Relaxed structures: Ba2ZrTiN4

In Ba2ZrTiN4, every Ba atom was replaced by Ca, Sr or Pb. Each began in the structure of Ba2ZrTiN4, and the atoms and the lattice relaxed within its symmetry.

Ba2ZrTiN4 (P4mm), relaxed in r2SCAN+rVV10 (VASP):
{"group": "P4mm", "cell": {"a": 4.059, "c": 8.234}, "sites": [["Ba", "1a", 0, 0, 0.0019], ["Ba", "1b", 0.5, 0.5, 0.3201], ["N", "1a", 0, 0, 0.352], ["N", "1b", 0.5, 0.5, 0.9845], ["N", "2c", 0, 0.5, 0.6931], ["Ti", "1b", 0.5, 0.5, 0.7644], ["Zr", "1a", 0, 0, 0.5952]]}

Ca2ZrTiN4 (P4mm), relaxed in HSE06 (VASP):
{"group": "P4mm", "cell": {"a": 3.85, "c": 7.889}, "sites": [["Ca", "1a", 0, 0, 0.0198], ["Ca", "1b", 0.5, 0.5, 0.2984], ["N", "1a", 0, 0, 0.3255], ["N", "1b", 0.5, 0.5, 0.0073], ["N", "2c", 0, 0.5, 0.6963], ["Ti", "1b", 0.5, 0.5, 0.7776], ["Zr", "1a", 0, 0, 0.5831]]}

Ca2ZrTiN4 (P4mm), relaxed in PBEsol (VASP):
{"group": "P4mm", "cell": {"a": 3.838, "c": 7.845}, "sites": [["Ca", "1a", 0, 0, 0.0188], ["Ca", "1b", 0.5, 0.5, 0.299], ["N", "1a", 0, 0, 0.3234], ["N", "1b", 0.5, 0.5, 0.0096], ["N", "2c", 0, 0.5, 0.697], ["Ti", "1b", 0.5, 0.5, 0.7769], ["Zr", "1a", 0, 0, 0.5827]]}

Sr2ZrTiN4 (P4mm), relaxed in HSE06 (VASP):
{"group": "P4mm", "cell": {"a": 3.946, "c": 8.026}, "sites": [["N", "1a", 0, 0, 0.3379], ["N", "1b", 0.5, 0.5, 0.9966], ["N", "2c", 0, 0.5, 0.6953], ["Sr", "1a", 0, 0, 0.008], ["Sr", "1b", 0.5, 0.5, 0.3106], ["Ti", "1b", 0.5, 0.5, 0.7719], ["Zr", "1a", 0, 0, 0.5887]]}

Sr2ZrTiN4 (P4mm), relaxed in PBEsol (VASP):
{"group": "P4mm", "cell": {"a": 3.933, "c": 7.981}, "sites": [["N", "1a", 0, 0, 0.336], ["N", "1b", 0.5, 0.5, 0.9987], ["N", "2c", 0, 0.5, 0.6962], ["Sr", "1a", 0, 0, 0.0068], ["Sr", "1b", 0.5, 0.5, 0.3109], ["Ti", "1b", 0.5, 0.5, 0.7709], ["Zr", "1a", 0, 0, 0.5887]]}

Pb2ZrTiN4 (P4mm), unstable to distortion according to a learned potential, relaxed in PBEsol (VASP):
{"group": "P4mm", "cell": {"a": 3.939, "c": 7.782}, "sites": [["N", "1a", 0, 0, 0.3214], ["N", "1b", 0.5, 0.5, 0.0102], ["N", "2c", 0, 0.5, 0.6913], ["Pb", "1a", 0, 0, 0.0229], ["Pb", "1b", 0.5, 0.5, 0.3095], ["Ti", "1b", 0.5, 0.5, 0.7714], ["Zr", "1a", 0, 0, 0.5865]]}

Pb2ZrTiN4 (P4mm), unstable to distortion according to a learned potential, relaxed in r2SCAN+rVV10 (VASP):
{"group": "P4mm", "cell": {"a": 3.958, "c": 7.802}, "sites": [["N", "1a", 0, 0, 0.3204], ["N", "1b", 0.5, 0.5, 0.0113], ["N", "2c", 0, 0.5, 0.6908], ["Pb", "1a", 0, 0, 0.0242], ["Pb", "1b", 0.5, 0.5, 0.3086], ["Ti", "1b", 0.5, 0.5, 0.7724], ["Zr", "1a", 0, 0, 0.5858]]}

Pb2ZrTiN4 (P4mm), held on the lattice of Ba2ZrTiN4, relaxed in HSE06 (VASP):
{"group": "P4mm", "cell": {"a": 4.047, "c": 8.276}, "sites": [["N", "1a", 0, 0, 0.3332], ["N", "1b", 0.5, 0.5, 0.9967], ["N", "2c", 0, 0.5, 0.6891], ["Pb", "1a", 0, 0, 0.0364], ["Pb", "1b", 0.5, 0.5, 0.2981], ["Ti", "1b", 0.5, 0.5, 0.7711], ["Zr", "1a", 0, 0, 0.5906]]}

Pb2ZrTiN4 (P4mm), held on the lattice of Ba2ZrTiN4, relaxed in PBEsol (VASP):
{"group": "P4mm", "cell": {"a": 4.032, "c": 8.205}, "sites": [["N", "1a", 0, 0, 0.3332], ["N", "1b", 0.5, 0.5, 0.9985], ["N", "2c", 0, 0.5, 0.6896], ["Pb", "1a", 0, 0, 0.0339], ["Pb", "1b", 0.5, 0.5, 0.2998], ["Ti", "1b", 0.5, 0.5, 0.7694], ["Zr", "1a", 0, 0, 0.5905]]}
